Relaxed structures: YBa2Cu3O6

The amount of C in YBa2Cu3O6 was varied, by putting it in place of one O atom (6-fold site) in cells of 24 and 12 atoms. In each cell the atoms and the lattice relaxed.

YBa2Cu3O6 (P4/mmm), relaxed in PBEsol (Quantum ESPRESSO):
{"group": "P4/mmm", "cell": {"a": 3.829, "c": 11.824}, "sites": [["Ba", "2h", 0.5, 0.5, 0.1956], ["Cu", "1a", 0, 0, 0], ["Cu", "2g", 0, 0, 0.3663], ["O", "2g", 0, 0, 0.1514], ["O", "4i", 0, 0.5, 0.3794], ["Y", "1d", 0.5, 0.5, 0.5]]}

YBa2Cu3O6 (P4/mmm), relaxed in PBE (CP2K):
{"group": "P4/mmm", "cell": {"a": 3.901, "c": 12.266}, "sites": [["Ba", "2h", 0.5, 0.5, 0.1963], ["Cu", "1a", 0, 0, 0], ["Cu", "2g", 0, 0, 0.3716], ["O", "2g", 0, 0, 0.1483], ["O", "4i", 0, 0.5, 0.3822], ["Y", "1d", 0.5, 0.5, 0.5]]}

C substituting for O (6-fold site) in YBa2Cu3O6 (P4/mmm), 8.33% C, relaxed in r2SCAN (VASP):
24
Lattice="-4.1107 3.7447 0 -4.1107 -3.7447 0 4.1107 0 11.718" pbc="T T T"
O -4.111 -0.067 1.787
O 0 0.067 1.787
Ba -1.962 -1.872 2.209
Ba -2.149 1.872 2.209
Cu -4.111 -0.107 4.008
Cu 0 0.107 4.008
O -6.166 0 4.31
O -2.055 0 4.31
O -4.111 1.872 4.369
O -4.111 -1.872 5.726
Y -1.686 -1.872 5.783
Y -2.424 1.872 5.783
C 0 1.872 7.028
O 0 -1.872 7.263
O -2.055 0 7.278
O 2.055 0 7.278
Cu -4.111 -0.096 7.606
Cu 0 0.096 7.606
Ba -2.003 -1.872 9.406
Ba -2.107 1.872 9.406
O -4.111 -0.008 9.89
O 0 0.008 9.89
Cu 0 -3.702 11.695
Cu 0 -0.043 11.695

C substituting for O (6-fold site) in YBa2Cu3O6 (P4/mmm), 8.33% C, relaxed in PBEsol (Quantum ESPRESSO):
24
Lattice="-4.0903 3.7199 0 -4.0903 -3.7199 0 4.0903 0 11.55" pbc="T T T"
O -4.09 -0.079 1.785
O 0 0.079 1.785
Ba -1.951 -1.86 2.175
Ba -2.139 1.86 2.175
Cu -4.09 -0.109 3.989
Cu 0 0.109 3.989
O -6.135 0 4.254
O -2.045 0 4.254
O -4.09 1.86 4.299
O -4.09 -1.86 5.53
Y -1.681 -1.86 5.716
Y -2.41 1.86 5.716
C 0 1.86 6.847
O 0 -1.86 7.188
O -2.045 0 7.186
O 2.045 0 7.186
Cu -4.09 -0.112 7.483
Cu 0 0.112 7.483
Ba -2 -1.86 9.281
Ba -2.091 1.86 9.281
O -4.09 -0.016 9.741
O 0 0.016 9.741
Cu 0 -3.668 11.534
Cu 0 -0.052 11.534

C substituting for O (6-fold site) in YBa2Cu3O6 (P4/mmm), 8.33% C, relaxed in PBE (CP2K):
24
Lattice="-4.1318 3.8132 0 -4.1318 -3.8132 0 4.1318 0 12.0275" pbc="T T T"
O -4.132 -0.044 1.802
O 0 0.044 1.802
Ba -1.989 -1.907 2.259
Ba -2.143 1.907 2.259
Cu -4.132 -0.097 4.195
Cu 0 0.097 4.195
O -6.198 0 4.453
O -2.066 0 4.453
O -4.132 1.907 4.519
O -4.132 -1.907 5.873
Y -1.702 -1.907 5.946
Y -2.43 1.907 5.946
C 0 1.907 7.197
O 0 -1.907 7.43
O -2.066 0 7.44
O 2.066 0 7.44
Cu -4.132 -0.1 7.749
Cu 0 0.1 7.749
Ba -2.022 -1.907 9.661
Ba -2.11 1.907 9.661
O -4.132 -0.004 10.169
O 0 0.004 10.169
Cu 0 -3.781 11.996
Cu 0 -0.032 11.996

C substituting for O (6-fold site) in YBa2Cu3O6 (P4/mmm), 16.7% C, relaxed in r2SCAN (VASP):
12
Lattice="3.951 0 0 0 3.7463 0 0 0 12.3582" pbc="T T T"
Cu 0 0 0.111
O 0 0 1.926
Ba 1.976 1.873 2.381
Cu 0 0 4.428
O 1.976 0 4.59
O 0 1.873 4.712
Y 1.976 1.873 5.994
O 1.976 0 7.547
Cu 0 0 7.761
C 0 1.873 7.786
Ba 1.976 1.873 10.056
O 0 0 10.678

C substituting for O (6-fold site) in YBa2Cu3O6 (P4/mmm), 16.7% C, relaxed in PBEsol (Quantum ESPRESSO):
12
Lattice="3.9363 0 0 0 3.7258 0 0 0 12.1854" pbc="T T T"
Cu 0 0 0.102
O 0 0 1.906
Ba 1.968 1.863 2.342
Cu 0 0 4.37
O 1.968 0 4.528
O 0 1.863 4.647
Y 1.968 1.863 5.928
O 1.968 0 7.476
Cu 0 0 7.652
C 0 1.863 7.67
Ba 1.968 1.863 9.892
O 0 0 10.507

C substituting for O (6-fold site) in YBa2Cu3O6 (P4/mmm), 16.7% C, relaxed in PBE (CP2K):
12
Lattice="4.0086 0 0 0 3.7914 0 0 0 12.6819" pbc="T T T"
Cu 0 0 0.092
O 0 0 1.924
Ba 2.004 1.896 2.438
Cu 0 0 4.624
O 2.004 0 4.733
O 0 1.896 4.892
Y 2.004 1.896 6.162
O 2.004 0 7.702
Cu 0 0 7.937
C 0 1.896 7.975
Ba 2.004 1.896 10.312
O 0 0 10.959
